Trigonal MnVAsBi from first principles

MnVAsBi was derived from MnVAsSb (P3m1; itself made from CrAs by substitution) by replacing Sb by Bi.

VASP relaxed the cell in PBEsol, with PBE PAW potentials (V_sv, Mn_pv, As, Bi_d), a 500 eV cutoff, Gaussian smearing of 0.1 eV. That geometry also served for r2SCAN (GPAW). A copy was also relaxed with the machine-learned potential SevenNet-l3i5.

Computing times, on virtual CPUs of a shared Intel Xeon server
Method | k-points | One run
PBEsol (VASP) | 13×13×7 | not given
r2SCAN (GPAW) | 13×13×7 | 2.6 min on 8 CPUs
SevenNet-l3i5 | n/a | under 1 s on 1 CPU
One run is the wall time to compute the 4-atom cell from scratch, at fixed geometry with those k-points, plus any analysis of its bands, orbitals and charges, which differs between methods.

A machine-learned potential finds that this structure, once disturbed, distorts and gains at least 48 meV per atom. The formation energy's elemental references include antiferromagnetic fcc Mn. The Fermi velocity is from interpolated bands, which at times puts it 10 to 20% too low. The density of states is a broadened average over interpolated bands, and can be 20% or more from the value at the Fermi level itself. The spins were started parallel, and another order may lie lower.

The crystal is trigonal (P3m1). Its primitive cell in extended XYZ format, in Å:
4
Lattice="3.6453 0 0 -1.8226 3.1569 0 0 0 6.2702" pbc="T T T"
V 0 0 3.381
Mn 0 0 6.029
As 1.823 1.052 4.737
Bi 0 2.105 1.529

At 0 K, SevenNet-l3i5 finds it unstable, with imaginary vibration in a supercell of 32 atoms (down to 76i cm⁻¹). In PBEsol it is unstable against its elements.

Property | PBEsol | SevenNet-l3i5 | r2SCAN
Formation energy (eV/atom) | 0.024 | −0.013 | n/a
Spin moment per atom (μB) | 0.95 | n/a | 1.15
Volume per atom (Å³) | 18.04 | 19.55 | n/a
Bulk modulus (GPa) | n/a | 81 | n/a
Density of states at E_F (states/eV per atom) | 0.61 | n/a | 0.64
Mean Fermi velocity (10⁵ m/s) | 2.2 | n/a | 3.0

It has no band gap in PBEsol, and the states at the Fermi level are mainly V d and Mn d.